Relaxed structures: InGa4As4Sb

In InGa4As4Sb, a fraction x of the As atoms was replaced by N. Every composition used one cell of 10 atoms with 4 of these sites, and the atoms and the lattice relaxed.

InGa4As3NSb (Cm), relaxed in PBEsol:
{"group": "Cm", "cell": {"a": 13.027, "b": 3.988, "c": 9.714, "beta": 119.57}, "sites": [["As", "2a", 0.0098, 0, 0.2661], ["As", "2a", 0.1005, 0.5, 0.6314], ["As", "2a", 0.3925, 0, 0.8416], ["Ga", "2a", 0.1307, 0.5, 0.3975], ["Ga", "2a", 0.1917, 0, 0.7902], ["Ga", "2a", 0.3126, 0.5, 0.2527], ["Ga", "2a", 0.485, 0.5, 0.9998], ["In", "2a", 0.3774, 0, 0.5607], ["N", "2a", 0.2954, 0.5, 0.4425], ["Sb", "2a", 0.2044, 0, 0.0674]]}

InGa4As2N2Sb (Cm), relaxed in PBEsol:
{"group": "Cm", "cell": {"a": 12.663, "b": 3.749, "c": 9.373, "beta": 119.73}, "sites": [["As", "2a", 0.002, 0, 0.7623], ["As", "2a", 0.3926, 0, 0.36], ["Ga", "2a", 0.0421, 0, 0.0509], ["Ga", "2a", 0.1839, 0, 0.7318], ["Ga", "2a", 0.2746, 0.5, 0.1989], ["Ga", "2a", 0.3748, 0, 0.6081], ["In", "2a", 0.1142, 0.5, 0.3972], ["N", "2a", 0.1091, 0.5, 0.1599], ["N", "2a", 0.2004, 0, 0.5365], ["Sb", "2a", 0.3064, 0.5, 0.9445]]}

InGa4AsN3Sb (Cm), relaxed in PBEsol:
{"group": "Cm", "cell": {"a": 12.157, "b": 3.555, "c": 9.001, "beta": 120.63}, "sites": [["As", "2a", 0.0924, 0.5, 0.6092], ["Ga", "2a", 0.1042, 0.5, 0.3466], ["Ga", "2a", 0.2144, 0, 0.7929], ["Ga", "2a", 0.3548, 0.5, 0.2771], ["Ga", "2a", 0.4633, 0.5, 0.9953], ["In", "2a", 0.3773, 0, 0.6102], ["N", "2a", 0.0069, 0, 0.2413], ["N", "2a", 0.2924, 0.5, 0.4463], ["N", "2a", 0.3947, 0, 0.8671], ["Sb", "2a", 0.1995, 0, 0.0639]]}
